Relaxed structures: Li8PtO6

In Li8PtO6 at 2.5 GPa, every Pt atom was replaced by Hf or Pb. Each began in the structure of Li8PtO6, and the atoms and the lattice relaxed at 2.5 GPa within its symmetry.

Li8PtO6 (R-3), at 2.5 GPa, relaxed in r2SCAN (VASP):
{"group": "R-3", "cell": {"a": 5.371, "c": 14.799}, "sites": [["Li", "6c", 0, 0, 0.3424], ["Li", "18f", 0.0174, 0.3154, 0.2159], ["O", "18f", 0.0123, 0.3187, 0.0804], ["Pt", "3a", 0, 0, 0]]}

Li8PtO6 (R-3), at 2.5 GPa, relaxed in LAK (VASP):
{"group": "R-3", "cell": {"a": 5.392, "c": 14.954}, "sites": [["Li", "6c", 0, 0, 0.3422], ["Li", "18f", 0.017, 0.7008, 0.2151], ["O", "18f", 0.0116, 0.6929, 0.0809], ["Pt", "3a", 0, 0, 0]]}

Li8HfO6 (R-3), at 2.5 GPa, relaxed in r2SCAN (VASP):
{"group": "R-3", "cell": {"a": 5.398, "c": 15.217}, "sites": [["Hf", "3a", 0, 0, 0], ["Li", "6c", 0, 0, 0.3431], ["Li", "18f", 0.0175, 0.6446, 0.8783], ["O", "18f", 0.0103, 0.6935, 0.081]]}

Li8HfO6 (R-3), at 2.5 GPa, relaxed in PBEsol (VASP):
{"group": "R-3", "cell": {"a": 5.398, "c": 15.224}, "sites": [["Hf", "3a", 0, 0, 0], ["Li", "6c", 0, 0, 0.3425], ["Li", "18f", 0.0173, 0.3732, 0.8784], ["O", "18f", 0.0101, 0.3165, 0.0809]]}

Li8HfO6 (R-3), at 2.5 GPa, relaxed in LAK (VASP):
{"group": "R-3", "cell": {"a": 5.425, "c": 15.294}, "sites": [["Hf", "3a", 0, 0, 0], ["Li", "6c", 0, 0, 0.3433], ["Li", "18f", 0.0173, 0.6435, 0.878], ["O", "18f", 0.0101, 0.6936, 0.0813]]}

Li8PbO6 (R-3), at 2.5 GPa, relaxed in r2SCAN (VASP):
{"group": "R-3", "cell": {"a": 5.475, "c": 15.486}, "sites": [["Li", "6c", 0, 0, 0.3456], ["Li", "18f", 0.0171, 0.7011, 0.2116], ["O", "18f", 0.0068, 0.6547, 0.7506], ["Pb", "3a", 0, 0, 0]]}

Li8PbO6 (R-3), at 2.5 GPa, relaxed in PBEsol (VASP):
{"group": "R-3", "cell": {"a": 5.486, "c": 15.505}, "sites": [["Li", "6c", 0, 0, 0.3462], ["Li", "18f", 0.0174, 0.7026, 0.212], ["O", "18f", 0.0069, 0.6538, 0.7506], ["Pb", "3a", 0, 0, 0]]}

Li8PbO6 (R-3), at 2.5 GPa, relaxed in LAK (VASP):
{"group": "R-3", "cell": {"a": 5.511, "c": 15.613}, "sites": [["Li", "6c", 0, 0, 0.3466], ["Li", "18f", 0.0175, 0.649, 0.8781], ["O", "18f", 0.0068, 0.6544, 0.751], ["Pb", "3a", 0, 0, 0]]}
